Computed properties of ZrIr2In (Pmmm)

The starting structure is a calculated one from the Alexandria database (agm003179755).

Method
The DFT code relaxed the cell in r2SCAN, with the DFT code's soft PAW datasets, plane waves to 500 eV, Gaussian smearing of 0.1 eV. A copy was also relaxed with the hybrid HSE06.

Computing times, on virtual CPUs of a shared AMD EPYC server
Method | k-points | One run
r2SCAN | 13×11×7 | 60 s on 1 CPU
r2SCAN+SOC | 13×11×7 | 1.7 min on 1 CPU
HSE06 | 11×9×6 | 47 s on 4 CPUs
HISS | 11×9×6 | 46 s on 4 CPUs
One run is the wall time to compute the 4-atom cell from scratch, at fixed geometry with those k-points, plus any analysis of its bands, orbitals and charges, which differs between methods.

The plasma energy is the unscreened one, from the bands' slopes on the Fermi surface, which was sampled on a fine grid of its own, and not on the k-mesh. It is not the plasmon's energy, which is shifted by transitions between bands. Among metals that have been measured, Drude fits to optical data mostly come within 10% of such values for simple and noble metals. They are up to about 40% lower for transition metals and their compounds, and lower still for strongly correlated ones. The mean over directions is a root mean square. Spin-orbit coupling can matter with Ir: in tests on metals with 5d elements, it lowered the plasma energy by 5% typically and 17% at most. The product ρλ of resistivity and mean free path follows from the Fermi surface alone, which was sampled on a fine grid of its own, and not on the k-mesh. It assumes one mean free path λ for all electrons, and gives neither ρ nor λ by itself. The smaller it is, the less resistivity a thin film's or wire's surfaces add. As a guide to real films it is rough: among metals that have been measured, fits to resistivity against thickness match it for some, and are larger for most, at times tenfold. The mean over directions is a harmonic one. Spin-orbit coupling can matter with Ir: in tests on W and Pt, it raised ρλ by 10 to 25%. HSE06 tends to make a metal's bands too wide and its moments too large, so a GGA is often nearer to measurement.

Structure
data_ZrIr2In
_symmetry_space_group_name_H-M 'Pmmm'
_symmetry_Int_Tables_number 47
_cell_length_a 3.114
_cell_length_b 3.633
_cell_length_c 6.099
_cell_angle_alpha 90
_cell_angle_beta 90
_cell_angle_gamma 90
loop_
_atom_site_label
_atom_site_fract_x
_atom_site_fract_y
_atom_site_fract_z
Zr1 0.5 0.5 0
In1 0.5 0.5 0.5
Ir1 0 0 0.2479

Stability
At 0 K, PBEsol in a DFT program finds no imaginary vibration in a supercell of 128 atoms.

Properties
Property | r2SCAN | HSE06
Formation energy (eV/atom) | −0.661 | −0.747
Volume per atom (Å³) | 17.25 | 17.09
Drude plasma energy (mean over directions), in eV | 5.08 | n/a
Resistivity times mean free path, ρλ (mean over directions), in 10⁻¹⁶ Ω m² | 16.2 | n/a

It has no band gap in r2SCAN. It has none in HSE06 or HISS either. The machine-learned potential SevenNet-l3i5 has no result, as it relaxes the parent to another structure.